Relaxed structures: Sb4SeTe5

Biaxial strain was applied to a sheet of Sb4SeTe5 in its plane. Positive strain is tensile. Only the atoms relaxed in the strained cells.

A sheet of Sb4SeTe5, relaxed in PBE (VASP):
10
Lattice="7.3952 0 0 0 4.2672 0 0 0 20.3696" pbc="T T F"
Te 6.171 2.134 6.479
Te 2.44 0 6.626
Sb 4.969 0 8.229
Sb 1.162 2.134 8.33
Se 0 0 10.185
Te 3.698 2.134 10.185
Sb 6.233 2.134 12.039
Sb 2.426 0 12.141
Te 4.955 0 13.744
Te 1.225 2.134 13.891

A sheet of Sb4SeTe5, +0.5% biaxial strain in its plane, relaxed in PBE (VASP):
10
Lattice="7.4327 0 0 0 4.2887 0 0 0 20.3696" pbc="T T F"
Te 6.202 2.144 6.499
Te 2.453 0 6.642
Sb 4.994 0 8.239
Sb 1.169 2.144 8.339
Se 0 0 10.185
Te 3.716 2.144 10.185
Sb 6.263 2.144 12.031
Sb 2.439 0 12.13
Te 4.98 0 13.727
Te 1.23 2.144 13.87

A sheet of Sb4SeTe5, +1% biaxial strain in its plane, relaxed in PBE (VASP):
10
Lattice="7.4697 0 0 0 4.3101 0 0 0 20.3696" pbc="T T F"
Te 6.234 2.155 6.519
Te 2.466 0 6.658
Sb 5.018 0 8.25
Sb 1.176 2.155 8.347
Se 0 0 10.185
Te 3.735 2.155 10.185
Sb 6.293 2.155 12.023
Sb 2.451 0 12.12
Te 5.004 0 13.711
Te 1.236 2.155 13.851

A sheet of Sb4SeTe5, +2% biaxial strain in its plane, relaxed in PBE (VASP):
10
Lattice="7.5436 0 0 0 4.3527 0 0 0 20.3696" pbc="T T F"
Te 6.296 2.176 6.557
Te 2.491 0 6.691
Sb 5.067 0 8.269
Sb 1.19 2.176 8.362
Se 0 0 10.185
Te 3.772 2.176 10.185
Sb 6.353 2.176 12.007
Sb 2.477 0 12.1
Te 5.053 0 13.679
Te 1.247 2.176 13.812
